Hexagonal TaReS2Te2 from first principles

This crystal was modelled from MoReS2Te2 (P-6m2; itself made from MoS2 by substitution) by replacing Mo by V, then replacing V by Ta.

The geometry is from PBE+D3(BJ) (VASP, 500 eV cutoff) under symmetry constraints.

Computing times, on virtual CPUs of a shared server
Method | k-points | One run
PBE+D3(BJ) (VASP) | 13×13×3 | 3.7 min on 1 CPU
r2SCAN+rVV10 (VASP) | 13×13×3 | 7.3 min on 2 CPUs
One run is the wall time to compute the 6-atom cell from scratch, at fixed geometry with those k-points, plus any analysis of its bands, orbitals and charges, which differs between methods.

A machine-learned potential finds that this structure, once disturbed, distorts and gains at least 24 meV per atom. The density of states is a broadened average over interpolated bands, and can be 20% or more from the value at the Fermi level itself. The formation energy's elemental references include the S8 molecule.

The crystal is hexagonal (P-6m2). Its primitive cell in JSON:
{"lattice_angstrom": [[-1.6685, -2.8898, 0.0], [3.3369, 0.0, 0.0], [0.0, 0.0, 12.4608]], "species": ["S", "S", "Ta", "Te", "Te", "Re"], "fractional": [[0.3333, 0.6667, 0.1246], [0.3333, 0.6667, 0.8754], [0.6667, 0.3333, 0.0], [0.6667, 0.3333, 0.3474], [0.6667, 0.3333, 0.6526], [0.3333, 0.6667, 0.5]]}

Method | Formation energy (eV/atom) | Volume per atom (Å³) | Density of states at E_F (states/eV per atom)
PBE+D3(BJ) | −0.528 | 20.03 | 0.60

It has no band gap in PBE+D3(BJ), and the states at the Fermi level are mainly Re d and Ta d.